Computed properties of Sn3GeSe8 (C2)

This crystal was derived from GeSe2 (I-42d) by replacing 75% of the Ge by Sn in an ordered pattern.

Method
The geometry is from PBEsol (our DFT code, 420 eV cutoff) under symmetry constraints. Single-point runs followed with the hybrid HSE06 (VASP) and PBEsol+D3(BJ) (GPAW). Values from r2SCAN (our DFT code) follow a separate relaxation.

Computing times, on virtual CPUs of a shared AMD EPYC server
Method | k-points | One run
PBEsol (our DFT code) | 4×4×3 | 68 s on 1 CPU
PBEsol+D3(BJ) (GPAW) | 4×4×3 | not given
r2SCAN (our DFT code) | 4×4×3 | 75 s on 1 CPU
HSE06 (VASP) | 2×2×2 | not given
One run is the wall time to compute the 12-atom cell from scratch, at fixed geometry with those k-points, plus any analysis of its bands, orbitals and charges, which differs between methods.

Structure
The crystal is monoclinic (C2). Its primitive cell in fractional coordinates:
a, b, c = 6.629, 6.629, 8.281 Å; α, β, γ = 89.97°, 90.03°, 77.16°
Sn 0.5056 0.9941 0.2572
Sn 0.9941 0.5056 0.7428
Sn 0.0042 0.0042 0
Ge 0.4952 0.4952 0.5
Se 0.3613 0.3862 0.2574
Se 0.8615 0.8968 0.7356
Se 0.395 0.8717 0.9863
Se 0.8588 0.3696 0.4845
Se 0.8968 0.8615 0.2644
Se 0.3862 0.3613 0.7426
Se 0.3696 0.8588 0.5155
Se 0.8717 0.395 0.0137

Sn has 4 Se at 2.55 to 2.56 Å; Ge has 4 Se at 2.37 Å.

Properties
Property | Method and value
Band gap (eV) | PBEsol gives 1.11, HSE06 gives 2.10, r2SCAN gives 1.79, PBEsol+D3(BJ) gives 1.11
Formation energy (eV/atom) | PBEsol gives −0.255, r2SCAN gives −0.368
Volume per atom (Å³) | PBEsol gives 29.57, r2SCAN gives 31.52
Mean static permittivity | r2SCAN gives 9.7
Bulk modulus (GPa) | PBEsol gives 14, r2SCAN gives 15
Harmonic-mean electron mass (m_e) | r2SCAN gives 0.282, PBEsol+D3(BJ) gives 0.175

In PBEsol the gap is direct in this ordered cell; the valence edge is mainly Se p; the conduction edge is mainly Se p and Sn s.

Stability
At 0 K, PBEsol finds no imaginary vibration at the zone centre.